Relaxed structures: PbS

Hydrostatic pressure was applied to PbS. The atoms and the lattice relaxed at each pressure.

PbS (Fm-3m), relaxed in LAK (VASP):
{"group": "Fm-3m", "cell": {"a": 6.079}, "sites": [["Pb", "4a", 0, 0, 0], ["S", "4b", 0, 0, 0.5]]}

PbS (Fm-3m), at 1.5 GPa, relaxed in r2SCAN (VASP):
{"group": "Fm-3m", "cell": {"a": 5.926}, "sites": [["Pb", "4a", 0, 0, 0], ["S", "4b", 0, 0, 0.5]]}

PbS (Fm-3m), at 1.5 GPa, relaxed in PBEsol (Quantum ESPRESSO):
{"group": "Fm-3m", "cell": {"a": 5.852}, "sites": [["Pb", "4a", 0, 0, 0], ["S", "4b", 0, 0, 0.5]]}

PbS (Fm-3m), at 1.5 GPa, relaxed in PBE (GPAW):
{"group": "Fm-3m", "cell": {"a": 5.947}, "sites": [["Pb", "4a", 0, 0, 0], ["S", "4b", 0, 0, 0.5]]}

PbS (Fm-3m), at 1.5 GPa, relaxed in LAK (VASP):
{"group": "Fm-3m", "cell": {"a": 6.026}, "sites": [["Pb", "4a", 0, 0, 0], ["S", "4b", 0, 0, 0.5]]}

PbS (Fm-3m), at 3 GPa, relaxed in r2SCAN (VASP):
{"group": "Fm-3m", "cell": {"a": 5.882}, "sites": [["Pb", "4a", 0, 0, 0], ["S", "4b", 0, 0, 0.5]]}

PbS (Fm-3m), at 3 GPa, relaxed in PBE (GPAW):
{"group": "Fm-3m", "cell": {"a": 5.899}, "sites": [["Pb", "4a", 0, 0, 0], ["S", "4b", 0, 0, 0.5]]}

PbS (Fm-3m), at 3 GPa, relaxed in LAK (VASP):
{"group": "Fm-3m", "cell": {"a": 5.979}, "sites": [["Pb", "4a", 0, 0, 0], ["S", "4b", 0, 0, 0.5]]}

PbS (Fm-3m), at 4.5 GPa, relaxed in r2SCAN (VASP):
{"group": "Fm-3m", "cell": {"a": 5.842}, "sites": [["Pb", "4a", 0, 0, 0], ["S", "4b", 0, 0, 0.5]]}

PbS (Fm-3m), at 4.5 GPa, relaxed in PBEsol (Quantum ESPRESSO):
{"group": "Fm-3m", "cell": {"a": 5.766}, "sites": [["Pb", "4a", 0, 0, 0], ["S", "4b", 0, 0, 0.5]]}

PbS (Fm-3m), at 4.5 GPa, relaxed in PBE (GPAW):
{"group": "Fm-3m", "cell": {"a": 5.856}, "sites": [["Pb", "4a", 0, 0, 0], ["S", "4b", 0, 0, 0.5]]}

PbS (Fm-3m), at 4.5 GPa, relaxed in LAK (VASP):
{"group": "Fm-3m", "cell": {"a": 5.936}, "sites": [["Pb", "4a", 0, 0, 0], ["S", "4b", 0, 0, 0.5]]}
